Crystal record: Ta2Ni3Si (P63/mmc)

The starting structure is Materials Project mp-1218039.

VASP relaxed the atoms and the lattice in PBE, with PBE PAW potentials (Si, Ni_pv, Ta_pv), a 520 eV cutoff, Gaussian smearing of 0.1 eV and 6×6×4 k-points along the computed cell's own vectors. The spins are collinear and spin–orbit coupling is left out, so no moment has an orbital part. An atom's moment is the part within a sphere round it, so the atoms' moments needn't add up to the cell's.

Computing times, on virtual CPUs of a shared server
Method | k-points | Work | Runs | Total CPU time
PBE (VASP) | 6×6×4 | 1 cell of 12 atoms, relaxed | 5 | 2.7 h
A total includes any relaxation, mostly from another method's geometry, and further runs for band edges, spin states, other properties or references, whose cells and meshes can differ.

The PBE formation energy is against the pure elements, each relaxed by the same method, and has no fitted corrections. In a test on known compounds, such values lay typically 0.05 eV per atom from measured enthalpies, and over 0.18 in one case of ten. It doesn't show whether the crystal is stable against other compounds.

Net spin moment of the 12-atom cell: PBE gives 0.00 μB
Formation energy: PBE gives −0.470 eV/atom
Volume: PBE gives 13.02 Å³ per atom

In PBE the state given has no atom with a moment of 0.1 μB or more, and no gap or one of under 0.1 eV. Its spins started with sizes of 1.5 μB on Ni. The crystal was first relaxed from a start with parallel spins, and two other patterns of signs were then tried at that geometry. Both ended with much the same moments as the first. An order that wasn't tried may lie lower. The relaxation kept the symmetry of the atoms and their starting spins. Any distortions of under 0.02 Å were then averaged out.

The crystal is hexagonal, P63/mmc (No. 194), with a = 4.851 Å, c = 7.667 Å. These and the sites are of the conventional cell, and the computed one has 12 atoms.

Element | Site | Position | Spin moment in PBE (μB)
Si | 2a | 0, 0, 0 | 0.00
Ni | 6h | 0.1691, 0.3382, 1/4 | 0.00
Ta | 4f | 2/3, 1/3, 0.0569 | 0.00